Relaxed structures: Mo3P

In Mo3P, one P atom in 8 was replaced by S or As. All runs used one cell of 32 atoms, in which the atoms and the lattice relaxed.

Mo3P (C2), relaxed in r2SCAN:
{"group": "C2", "cell": {"a": 10.917, "b": 9.8, "c": 4.817, "beta": 116.14}, "sites": [["Mo", "2a", 0, 0.3549, 0], ["Mo", "2a", 0, 0.6451, 0], ["Mo", "4c", 0.0923, 0.0924, 0.3259], ["Mo", "4c", 0.0923, 0.9076, 0.8584], ["Mo", "4c", 0.1451, 0.5, 0.6453], ["Mo", "4c", 0.2008, 0.2008, 0.9345], ["Mo", "4c", 0.2009, 0.7992, 0.4673], ["P", "2b", 0, 0.2917, 0.5], ["P", "2b", 0, 0.7083, 0.5], ["P", "4c", 0.2084, 0.5001, 0.2085]]}

Mo3P (C2), relaxed in PBEsol:
{"group": "C2", "cell": {"a": 10.854, "b": 9.74, "c": 4.798, "beta": 116.19}, "sites": [["Mo", "2a", 0, 0.3551, 0], ["Mo", "2a", 0, 0.6449, 0], ["Mo", "4c", 0.0924, 0.0924, 0.3248], ["Mo", "4c", 0.0924, 0.9075, 0.8596], ["Mo", "4c", 0.1449, 0.5, 0.6451], ["Mo", "4c", 0.2013, 0.2013, 0.9347], ["Mo", "4c", 0.2013, 0.7988, 0.468], ["P", "2b", 0, 0.2916, 0.5], ["P", "2b", 0, 0.7084, 0.5], ["P", "4c", 0.2085, 0.5001, 0.2085]]}

S substituting for P in Mo3P (C2), 1 in 8, relaxed in r2SCAN:
32
Lattice="4.9173 -4.8836 2.4235 4.9043 4.8839 -2.3966 0.0266 -0.0031 9.634" pbc="T T T"
Mo 2.928 2.907 -1.107
Mo 3.479 -0.002 0.01
Mo 6.335 -0.003 0.021
P 4.901 2.032 0.007
Mo 0.909 -0.899 1.116
Mo 8.896 0.907 1.141
Mo 6.851 2.924 1.126
Mo 4.904 -1.422 2.426
P 2.867 0.001 2.407
P 6.957 -0.004 2.429
Mo 4.918 1.421 2.42
Mo 6.891 -2.891 3.745
Mo 8.916 -0.898 3.712
Mo 0.939 0.905 3.7
Mo 2.99 2.918 3.721
S 4.923 -2.041 4.832
Mo 3.503 -0.015 4.815
Mo 6.356 -0.019 4.844
P 4.943 2.021 4.834
Mo 2.957 -2.909 5.922
Mo 0.936 -0.897 5.947
Mo 8.924 0.898 5.966
Mo 4.022 3.981 6.117
Mo 4.938 -1.427 7.239
P 2.891 0.006 7.236
Mo 4.934 1.416 7.238
P 6.978 -0.006 7.251
Mo 2.005 -1.974 8.339
Mo 6.907 -2.92 8.529
Mo 0.933 0.902 8.52
P 4.934 -2.038 9.649
Mo 2.959 -2.915 10.762

S substituting for P in Mo3P (C2), 1 in 8, relaxed in PBEsol:
32
Lattice="4.8861 -4.854 2.4138 4.8734 4.8545 -2.3871 0.0263 -0.0031 9.5956" pbc="T T T"
Mo 2.903 2.887 -1.101
Mo 3.459 -0.002 0.01
Mo 6.293 -0.002 0.02
P 4.869 2.022 0.007
Mo 0.902 -0.894 1.107
Mo 8.843 0.906 1.132
Mo 6.815 2.901 1.119
Mo 4.874 -1.41 2.421
P 2.847 0.001 2.398
P 6.916 -0.001 2.418
Mo 4.885 1.41 2.411
Mo 6.847 -2.872 3.73
Mo 8.86 -0.893 3.704
Mo 0.929 0.903 3.691
Mo 2.962 2.896 3.707
S 4.893 -2.03 4.813
Mo 3.485 -0.022 4.798
Mo 6.311 -0.023 4.822
P 4.91 2.01 4.815
Mo 2.938 -2.886 5.898
Mo 0.929 -0.893 5.916
Mo 8.869 0.894 5.935
Mo 6.87 2.888 5.919
Mo 3.995 3.956 6.098
Mo 4.909 -1.416 7.204
P 2.871 0.004 7.207
P 6.937 -0.003 7.221
Mo 4.902 1.405 7.208
Mo 6.87 -2.898 8.498
Mo 0.927 0.896 8.492
P 4.904 -2.027 9.61
Mo 2.937 -2.892 10.717

As substituting for P in Mo3P (C2), 1 in 8, relaxed in r2SCAN:
32
Lattice="4.8994 -4.9205 2.4081 4.9086 4.9207 -2.4263 -0.018 -0.0027 9.6632" pbc="T T T"
Mo 5.813 4.007 -1.292
Mo 2.944 2.945 -1.144
Mo 3.484 0 -0.007
P 4.911 2.049 -0.008
Mo 8.889 0.867 1.086
Mo 2.014 1.947 1.252
Mo 4.004 4.002 1.274
Mo 4.915 -1.423 2.352
P 2.862 -0.014 2.414
P 6.943 -0.004 2.397
Mo 4.898 1.428 2.399
Mo 5.793 4.007 3.532
Mo 1.975 -1.986 3.551
Mo 7.793 1.954 3.558
Mo 0.913 0.87 3.727
As 4.898 -2.049 4.822
Mo 3.453 0.058 4.827
Mo 6.337 0.062 4.829
P 4.886 2.062 4.82
Mo 7.817 -1.971 6.092
Mo 1.962 1.978 6.122
P 2.842 -0.003 7.242
P 6.93 -0.009 7.239
Mo 4.89 1.432 7.245
Mo 4.873 -1.418 7.295
Mo 3.977 -4.009 8.381
Mo 1.943 -1.966 8.383
Mo 7.816 1.975 8.351
Mo 8.885 -0.91 8.512
Mo 0.891 0.902 8.527
Mo 6.306 0.001 9.644
P 4.892 -2.062 9.657

As substituting for P in Mo3P (C2), 1 in 8, relaxed in PBEsol:
32
Lattice="4.8713 -4.8876 2.3988 4.8804 4.8882 -2.4161 -0.0171 -0.0026 9.6245" pbc="T T T"
Mo 5.78 3.98 -1.293
Mo 2.922 2.922 -1.138
P 4.88 2.037 -0.007
Mo 8.837 0.863 1.076
Mo 2.008 1.942 1.251
Mo 3.979 3.977 1.277
Mo 4.888 -1.411 2.347
P 2.845 -0.014 2.404
P 6.905 -0.003 2.389
Mo 4.871 1.417 2.392
Mo 1.966 -1.978 3.534
Mo 7.745 1.95 3.54
Mo 5.761 3.981 3.513
Mo 0.91 0.866 3.718
As 4.872 -2.038 4.803
Mo 3.437 0.054 4.807
Mo 6.297 0.057 4.811
P 4.86 2.049 4.801
Mo 8.836 0.905 5.923
Mo 7.768 -1.964 6.072
P 2.825 -0.001 7.213
P 6.892 -0.006 7.21
Mo 4.862 1.42 7.215
Mo 4.846 -1.407 7.262
Mo 1.937 -1.959 8.347
Mo 7.769 1.968 8.317
Mo 6.825 -2.916 8.498
Mo 8.834 -0.905 8.483
Mo 0.887 0.897 8.5
P 4.862 -2.048 9.618
Mo 3.45 -0.005 9.617
Mo 6.269 0 9.607
